Relaxed structures: La2Pt4Al3Si

One point defect at a time was put into La2Pt4Al3Si: La-on-Al antisite (5-fold site); La vacancy; Pt interstitial. The perfect cell has 30 atoms. Its lattice was held, and the atoms relaxed.

A neutral La-on-Al antisite (5-fold site) in La2Pt4Al3Si (P-4m2), 30-atom cell, relaxed in r2SCAN:
30
Lattice="4.3361 4.3361 0 -8.6723 4.3361 0 0 0 10.1932" pbc="T T T"
Pt -2.168 6.504 0.003
Pt -2.364 2.222 0.129
Pt -0.055 4.535 0.109
Pt -6.308 6.45 0.129
Pt -4.281 8.474 0.109
Al -6.474 4.306 1.349
Al 2.168 4.336 1.289
Al -2.199 4.366 1.349
La 0 2.168 2.549
La -4.364 2.182 2.627
La -4.308 6.49 2.627
Pt 2.168 4.336 3.824
Pt -6.502 4.329 3.865
Pt -2.171 4.343 3.865
Al -2.275 2.155 5.08
Si -4.336 4.336 5.105
Si 0.009 4.425 5.077
Al -6.397 6.517 5.08
Al -2.168 6.504 5.111
Si -4.345 8.583 5.077
Pt 0 2.168 6.049
Pt -4.371 2.193 6.373
Pt -4.301 6.479 6.373
La 2.168 4.336 7.531
La -6.456 4.301 7.558
La -2.216 4.371 7.558
Al -4.37 2.204 8.843
La 0 2.168 8.845
Al -4.302 6.468 8.843
Pt -4.336 4.336 10.184

A neutral La-on-Al antisite (5-fold site) in La2Pt4Al3Si (P-4m2), 30-atom cell, relaxed in PBEsol:
30
Lattice="4.3057 4.3057 0 -8.6114 4.3057 0 0 0 10.1304" pbc="T T T"
Pt -2.153 6.459 0.003
Pt -2.311 2.191 0.129
Pt -0.04 4.467 0.111
Pt -6.3 6.42 0.129
Pt -4.266 8.45 0.111
Al 2.153 4.306 1.323
Al -6.427 4.277 1.351
Al -2.184 4.335 1.351
La 0 2.153 2.528
La -4.335 2.167 2.598
La -4.276 6.444 2.598
Pt -6.453 4.298 3.836
Pt -2.158 4.313 3.836
Pt 2.153 4.306 3.813
Al -2.267 2.15 5.046
Si 0.002 4.4 5.04
Al -6.344 6.462 5.046
Si -4.308 8.517 5.04
Si -4.306 4.306 5.075
Al -2.153 6.459 5.077
Pt 0 2.153 5.993
Pt -4.344 2.18 6.341
Pt -4.267 6.432 6.341
La -6.413 4.274 7.527
La -2.198 4.338 7.527
La 2.153 4.306 7.484
La 0 2.153 8.732
Al -4.329 2.178 8.793
Al -4.283 6.434 8.793
Pt -4.306 4.306 10.124

A neutral La vacancy in La2Pt4Al3Si (P-4m2), 30-atom cell, relaxed in r2SCAN:
29
Lattice="4.3361 4.3361 0 -8.6723 4.3361 0 0 0 10.1932" pbc="T T T"
Pt -2.16 2.137 0.016
Pt 2.16 2.199 0.016
Pt -4.336 4.336 0.005
Pt 0.033 4.332 0.005
Pt 4.303 4.34 0.005
Pt -2.168 6.504 0.004
Al -2.119 4.297 1.289
Al -6.553 4.376 1.289
Al 2.168 4.336 1.371
La -4.335 2.187 2.602
La -4.337 6.486 2.602
Pt -6.511 4.3 3.816
Pt -2.161 4.373 3.816
Pt 2.168 4.336 3.871
Al 2.047 2.137 5.016
Al -2.047 2.199 5.016
Si 0.013 0.032 5.067
Si -4.336 4.336 5.091
Si -0.013 4.304 5.067
Al -2.168 6.504 5.123
Pt -4.288 2.172 6.338
Pt -4.385 6.5 6.338
Pt 0 2.168 6.427
La -6.513 4.328 7.595
La -2.159 4.344 7.595
La 2.168 4.336 7.556
Al -4.322 2.164 8.917
Al 0 2.168 8.941
Al -4.35 6.509 8.917

A neutral La vacancy in La2Pt4Al3Si (P-4m2), 30-atom cell, relaxed in PBEsol:
29
Lattice="4.3057 4.3057 0 -8.6114 4.3057 0 0 0 10.1304" pbc="T T T"
Pt -2.15 2.123 0.005
Pt 2.15 2.182 0.005
Pt -4.306 4.306 0.012
Pt -2.153 6.459 0.01
Al -6.51 4.348 1.299
Al -2.102 4.263 1.299
Al 2.153 4.306 1.372
La -4.311 2.177 2.58
La -4.3 6.434 2.58
Pt -6.468 4.268 3.797
Pt -2.143 4.343 3.797
Pt 2.153 4.306 3.846
Si 0.008 0.021 5.046
Al 2.051 2.125 4.991
Al -2.051 2.181 4.991
Si -0.008 4.284 5.046
Si -4.306 4.306 5.058
Al -2.153 6.459 5.099
Pt -4.256 2.16 6.301
Pt -4.355 6.451 6.301
Pt 0 2.153 6.38
La 2.153 4.306 7.52
La -6.47 4.3 7.551
La -2.141 4.312 7.551
Al -4.299 2.154 8.837
Al -4.312 6.457 8.837
Al 0 2.153 8.866
Pt 0.032 4.305 10.127
Pt 4.273 4.306 10.127

A neutral Pt interstitial in La2Pt4Al3Si (P-4m2), 30-atom cell, relaxed in r2SCAN:
31
Lattice="4.3361 4.3361 0 -8.6723 4.3361 0 0 0 10.1932" pbc="T T T"
Pt 0 0 0.08
Al -2.168 4.336 1.129
Al 2.184 4.303 1.287
Al -6.52 4.369 1.287
La -4.336 2.168 2.452
La -0.013 2.151 2.534
La -4.323 6.521 2.534
Pt -2.168 4.336 3.612
Pt -6.492 4.295 3.809
Pt 2.156 4.377 3.809
Si -4.249 4.251 4.888
Si -0.087 4.422 4.888
Si 0 0 4.963
Al -2.234 2.247 4.985
Al 2.168 2.168 4.968
Al -2.102 6.426 4.985
Pt -0.038 2.387 6.175
Pt -4.298 6.285 6.175
Pt -4.336 2.168 6.339
Pt 0 0 7.394
La -6.052 4.313 7.544
La 1.716 4.359 7.544
La -2.168 4.336 7.594
Al -0.027 2.045 8.847
Al -4.309 6.627 8.847
Al -4.336 2.168 8.991
Pt 2.168 2.168 10.137
Pt 0.041 4.238 10.129
Pt -4.378 4.434 10.129
Pt -2.162 2.134 10.164
Pt -2.174 6.539 10.164

A neutral Pt interstitial in La2Pt4Al3Si (P-4m2), 30-atom cell, relaxed in PBEsol:
31
Lattice="4.3057 4.3057 0 -8.6114 4.3057 0 0 0 10.1304" pbc="T T T"
Pt 0 0 0.063
Al -2.153 4.306 1.146
Al -6.472 4.342 1.288
Al 2.167 4.269 1.288
La -4.306 2.153 2.44
La -0.015 2.138 2.514
La -4.291 6.473 2.514
Pt -2.153 4.306 3.603
Pt -6.446 4.268 3.778
Pt 2.14 4.344 3.778
Si 0 0 4.914
Al 2.153 2.153 4.945
Si -4.229 4.212 4.858
Si -0.076 4.4 4.858
Al -2.212 2.218 4.961
Al -2.094 6.393 4.961
Pt -0.037 2.381 6.148
Pt -4.269 6.231 6.148
Pt -4.306 2.153 6.31
Pt 0 0 7.329
La -6.008 4.284 7.512
La -2.153 4.306 7.54
La 1.702 4.327 7.512
Al -0.036 2.044 8.771
Al -4.27 6.567 8.771
Al -4.306 2.153 8.914
Pt -2.147 2.119 10.106
Pt 2.153 2.153 10.061
Pt 0.034 4.215 10.072
Pt -4.34 4.397 10.072
Pt -2.158 6.492 10.106
